Tetragonal Li2MgTiO4 from first principles

The starting structure is a calculated one, made by putting other elements into a structure from the Materials Project or the Crystallography Open Database and relaxing it with the learned potential PET-OMat.

Method
Structure relaxed by HSE06 in our DFT code. Relaxed separately: r2SCAN (our DFT code) and the machine-learned potential MACE-MPA-0.

Computing times, on virtual CPUs of a shared AMD EPYC server
Method | k-points | One run
HSE06 (our DFT code) | 7×7×7 | 56 s on 2 CPUs
HSE06 (VASP) | 4×4×4 | not given
r2SCAN (our DFT code) | 7×7×7 | 24 s on 1 CPU
r2SCAN+D3(BJ)-ATM (our DFT code) | 7×7×7 | 32 s on 1 CPU
HSEsol (VASP) | 4×4×4 | not given
MACE-MPA-0 | n/a | under 1 s on 1 CPU
One run is the wall time to compute the 8-atom cell from scratch, at fixed geometry with those k-points, plus any analysis of its bands, orbitals and charges, which differs between methods. Semilocal runs correct the energies, forces and stresses of HSE06 (VASP) for a coarse k-mesh, and a single run's time leaves them out.

Structure
The crystal is tetragonal (I-4m2). Its primitive cell in POSCAR format:
Li2MgTiO4
1.0
-4.0143 0 0
0 4.0143 0
2.0071 -2.0071 -4.399
Li O Mg Ti
2 4 1 1
Direct
0 0 0
0.25 0.75 0.5
0.7408 0.7408 0.4816
0.2592 0.2592 0.5184
0.9661 0.4661 0.9322
0.5339 0.0339 0.0678
0.5 0.5 0
0.75 0.25 0.5

Mg has 6 O at 2.03 to 2.12 Å; Ti has 6 O at 1.90 to 2.01 Å.

Properties
Property | Method and value
Band gap (eV) | HSE06 gives 3.55, r2SCAN gives 2.31
Formation energy (eV/atom) | HSE06 gives −2.741, r2SCAN gives −2.872, MACE-MPA-0 gives −2.755
Volume per atom (Å³) | HSE06 gives 8.86, r2SCAN gives 8.86, MACE-MPA-0 gives 9.29
Highest TO phonon at Γ (cm⁻¹) | MACE-MPA-0 gives 572

In HSE06 the valence edge is mainly O p; the conduction edge is mainly Ti d.

Experiment
A sample of this composition has been made, with a cell that fits Fm-3m (Satya Kishore et al., 2006).

Stability
At 0 K, PBEsol in our DFT code finds it unstable, with imaginary vibration at the zone centre (down to 113i cm⁻¹).